Crystal record: BaAg2GeSe3S (Cm)

BaAg2GeSe3S was derived from BaAg2GeS4 (I-42m) by replacing 75% of the S by Se in an ordered pattern.

Structure relaxed by r2SCAN in the program VASP. Also run on that structure: revTPSS (VASP). Relaxed separately: PBEsol (VASP) and the machine-learned potential SevenNet-l3i5.

Computing times, on virtual CPUs of a shared Intel Xeon server
Method | k-points | One run
r2SCAN (VASP) | 7×7×7 | not given
r2SCAN (GPAW) | 7×7×7 | 7.4 min on 8 CPUs
PBEsol (VASP) | 7×7×7 | not given
revTPSS (VASP) | 7×7×7 | not given
SevenNet-l3i5 | n/a | under 1 s on 1 CPU
One run is the wall time to compute the 8-atom cell from scratch, at fixed geometry with those k-points, plus any analysis of its bands, orbitals and charges, which differs between methods.

A machine-learned potential finds that this structure, once disturbed, distorts and gains at least 7 meV per atom. The formation energy's elemental references include the S8 molecule. The density of states is a broadened average over interpolated bands, and can be 20% or more from the value at the Fermi level itself.

The crystal is monoclinic (Cm). Its primitive cell in fractional coordinates:
a, b, c = 6.531, 6.531, 6.469 Å; α, β, γ = 114.14°, 114.14°, 100.46°
Se 0.1485 0.1485 0.6164
Se 0.8514 0.4654 0.0038
Se 0.4654 0.8514 0.0038
S 0.5297 0.5297 0.3776
Ge 0.5004 0.5004 0.0111
Ag 0.2631 0.7484 0.4987
Ag 0.7484 0.2631 0.4987
Ba 0.9931 0.9931 0.9899

Property | Method and value
Band gap (eV) | r2SCAN gives 0.53, PBEsol gives 0.00, revTPSS gives 0.25
Formation energy (eV/atom) | r2SCAN gives −0.865, PBEsol gives −0.716, SevenNet-l3i5 gives −0.740
Volume per atom (Å³) | r2SCAN gives 26.09, PBEsol gives 25.07, SevenNet-l3i5 gives 27.02
Density of states within 0.4 eV of E_F (states/eV per atom) | PBEsol gives 0.03

In r2SCAN the gap is indirect; the valence edge is mainly Se p and Ag d; the conduction edge is mainly Ag s and Se s.

At 0 K, SevenNet-l3i5 finds a vibration that is very soft or unstable.